Relaxed structures: HfTiNi2Si2

Biaxial strain was applied to HfTiNi2Si2 in the (0001) plane. Positive strain is tensile. Indices refer to the conventional cell of the ordered crystal (R3m). On the cubic axes of the simpler crystal in which Ti and Hf aren't told apart, (0001) is of the type {111}. The atoms and the rest of the lattice relaxed, so that the only stress is the imposed one.

HfTiNi2Si2 (R3m), relaxed in PBEsol (VASP):
{"group": "R3m", "cell": {"a": 3.97, "c": 19.527}, "sites": [["Hf", "3a", 0, 0, 0.7501], ["Ni", "3a", 0, 0, 0.3716], ["Ni", "3a", 0, 0, 0.8773], ["Si", "3a", 0, 0, 0.5031], ["Si", "3a", 0, 0, 0.9976], ["Ti", "3a", 0, 0, 0.2502]]}

HfTiNi2Si2 (R3m), relaxed in TM (VASP):
{"group": "R3m", "cell": {"a": 3.973, "c": 19.536}, "sites": [["Hf", "3a", 0, 0, 0.2498], ["Ni", "3a", 0, 0, 0.1228], ["Ni", "3a", 0, 0, 0.6282], ["Si", "3a", 0, 0, 0.0023], ["Si", "3a", 0, 0, 0.4971], ["Ti", "3a", 0, 0, 0.7498]]}

HfTiNi2Si2 (R3m), -0.5% biaxial strain in the (0001) plane, relaxed in HSE06 (VASP):
{"group": "R3m", "cell": {"a": 3.956, "c": 19.603}, "sites": [["Hf", "3a", 0, 0, 0.7501], ["Ni", "3a", 0, 0, 0.3714], ["Ni", "3a", 0, 0, 0.8773], ["Si", "3a", 0, 0, 0.5033], ["Si", "3a", 0, 0, 0.9973], ["Ti", "3a", 0, 0, 0.2506]]}

HfTiNi2Si2 (R3m), -0.5% biaxial strain in the (0001) plane, relaxed in PBEsol (VASP):
{"group": "R3m", "cell": {"a": 3.951, "c": 19.595}, "sites": [["Hf", "3a", 0, 0, 0.7504], ["Ni", "3a", 0, 0, 0.3714], ["Ni", "3a", 0, 0, 0.8773], ["Si", "3a", 0, 0, 0.5032], ["Si", "3a", 0, 0, 0.9974], ["Ti", "3a", 0, 0, 0.2504]]}

HfTiNi2Si2 (R3m), -0.5% biaxial strain in the (0001) plane, relaxed in r2SCAN (VASP):
{"group": "R3m", "cell": {"a": 3.968, "c": 19.668}, "sites": [["Hf", "3a", 0, 0, 0.2498], ["Ni", "3a", 0, 0, 0.1227], ["Ni", "3a", 0, 0, 0.6286], ["Si", "3a", 0, 0, 0.0025], ["Si", "3a", 0, 0, 0.497], ["Ti", "3a", 0, 0, 0.7495]]}

HfTiNi2Si2 (R3m), -0.5% biaxial strain in the (0001) plane, relaxed in TM (VASP):
{"group": "R3m", "cell": {"a": 3.953, "c": 19.604}, "sites": [["Hf", "3a", 0, 0, 0.7504], ["Ni", "3a", 0, 0, 0.3717], ["Ni", "3a", 0, 0, 0.8771], ["Si", "3a", 0, 0, 0.5029], ["Si", "3a", 0, 0, 0.9975], ["Ti", "3a", 0, 0, 0.2504]]}

HfTiNi2Si2 (R3m), -1% biaxial strain in the (0001) plane, relaxed in HSE06 (VASP):
{"group": "R3m", "cell": {"a": 3.936, "c": 19.667}, "sites": [["Hf", "3a", 0, 0, 0.2497], ["Ni", "3a", 0, 0, 0.1227], ["Ni", "3a", 0, 0, 0.6288], ["Si", "3a", 0, 0, 0.0029], ["Si", "3a", 0, 0, 0.4967], ["Ti", "3a", 0, 0, 0.7492]]}

HfTiNi2Si2 (R3m), -1% biaxial strain in the (0001) plane, relaxed in PBEsol (VASP):
{"group": "R3m", "cell": {"a": 3.931, "c": 19.665}, "sites": [["Hf", "3a", 0, 0, 0.2494], ["Ni", "3a", 0, 0, 0.1228], ["Ni", "3a", 0, 0, 0.6288], ["Si", "3a", 0, 0, 0.0028], ["Si", "3a", 0, 0, 0.4968], ["Ti", "3a", 0, 0, 0.7494]]}

HfTiNi2Si2 (R3m), -1% biaxial strain in the (0001) plane, relaxed in r2SCAN (VASP):
{"group": "R3m", "cell": {"a": 3.948, "c": 19.735}, "sites": [["Hf", "3a", 0, 0, 0.2496], ["Ni", "3a", 0, 0, 0.1228], ["Ni", "3a", 0, 0, 0.6288], ["Si", "3a", 0, 0, 0.0026], ["Si", "3a", 0, 0, 0.4969], ["Ti", "3a", 0, 0, 0.7493]]}

HfTiNi2Si2 (R3m), -1% biaxial strain in the (0001) plane, relaxed in TM (VASP):
{"group": "R3m", "cell": {"a": 3.933, "c": 19.677}, "sites": [["Hf", "3a", 0, 0, 0.7506], ["Ni", "3a", 0, 0, 0.3714], ["Ni", "3a", 0, 0, 0.8771], ["Si", "3a", 0, 0, 0.5029], ["Si", "3a", 0, 0, 0.9974], ["Ti", "3a", 0, 0, 0.2506]]}

HfTiNi2Si2 (R3m), -1.5% biaxial strain in the (0001) plane, relaxed in HSE06 (VASP):
{"group": "R3m", "cell": {"a": 3.916, "c": 19.734}, "sites": [["Hf", "3a", 0, 0, 0.2495], ["Ni", "3a", 0, 0, 0.1228], ["Ni", "3a", 0, 0, 0.629], ["Si", "3a", 0, 0, 0.0031], ["Si", "3a", 0, 0, 0.4966], ["Ti", "3a", 0, 0, 0.749]]}

HfTiNi2Si2 (R3m), -1.5% biaxial strain in the (0001) plane, relaxed in PBEsol (VASP):
{"group": "R3m", "cell": {"a": 3.911, "c": 19.737}, "sites": [["Hf", "3a", 0, 0, 0.7508], ["Ni", "3a", 0, 0, 0.371], ["Ni", "3a", 0, 0, 0.8772], ["Si", "3a", 0, 0, 0.5033], ["Si", "3a", 0, 0, 0.997], ["Ti", "3a", 0, 0, 0.2508]]}

HfTiNi2Si2 (R3m), -1.5% biaxial strain in the (0001) plane, relaxed in r2SCAN (VASP):
{"group": "R3m", "cell": {"a": 3.928, "c": 19.805}, "sites": [["Hf", "3a", 0, 0, 0.2494], ["Ni", "3a", 0, 0, 0.1229], ["Ni", "3a", 0, 0, 0.629], ["Si", "3a", 0, 0, 0.0028], ["Si", "3a", 0, 0, 0.4968], ["Ti", "3a", 0, 0, 0.7491]]}

HfTiNi2Si2 (R3m), -1.5% biaxial strain in the (0001) plane, relaxed in TM (VASP):
{"group": "R3m", "cell": {"a": 3.913, "c": 19.748}, "sites": [["Hf", "3a", 0, 0, 0.7508], ["Ni", "3a", 0, 0, 0.3712], ["Ni", "3a", 0, 0, 0.8771], ["Si", "3a", 0, 0, 0.503], ["Si", "3a", 0, 0, 0.9972], ["Ti", "3a", 0, 0, 0.2507]]}

HfTiNi2Si2 (R3m), -1.5% biaxial strain in the (0001) plane, other dimensions held, relaxed in HSE06 (VASP):
{"group": "R3m", "cell": {"a": 3.916, "c": 19.54}, "sites": [["Hf", "3a", 0, 0, 0.2496], ["Ni", "3a", 0, 0, 0.1227], ["Ni", "3a", 0, 0, 0.6287], ["Si", "3a", 0, 0, 0.0029], ["Si", "3a", 0, 0, 0.4967], ["Ti", "3a", 0, 0, 0.7493]]}

HfTiNi2Si2 (R3m), -1.5% biaxial strain in the (0001) plane, other dimensions held, relaxed in PBEsol (VASP):
{"group": "R3m", "cell": {"a": 3.911, "c": 19.527}, "sites": [["Hf", "3a", 0, 0, 0.7506], ["Ni", "3a", 0, 0, 0.3713], ["Ni", "3a", 0, 0, 0.8772], ["Si", "3a", 0, 0, 0.5032], ["Si", "3a", 0, 0, 0.9972], ["Ti", "3a", 0, 0, 0.2505]]}

HfTiNi2Si2 (R3m), -1.5% biaxial strain in the (0001) plane, other dimensions held, relaxed in r2SCAN (VASP):
{"group": "R3m", "cell": {"a": 3.928, "c": 19.603}, "sites": [["Hf", "3a", 0, 0, 0.2496], ["Ni", "3a", 0, 0, 0.1228], ["Ni", "3a", 0, 0, 0.6287], ["Si", "3a", 0, 0, 0.0026], ["Si", "3a", 0, 0, 0.4969], ["Ti", "3a", 0, 0, 0.7494]]}

HfTiNi2Si2 (R3m), -1.5% biaxial strain in the (0001) plane, other dimensions held, relaxed in TM (VASP):
{"group": "R3m", "cell": {"a": 3.913, "c": 19.536}, "sites": [["Hf", "3a", 0, 0, 0.7506], ["Ni", "3a", 0, 0, 0.3715], ["Ni", "3a", 0, 0, 0.8771], ["Si", "3a", 0, 0, 0.5029], ["Si", "3a", 0, 0, 0.9974], ["Ti", "3a", 0, 0, 0.2505]]}
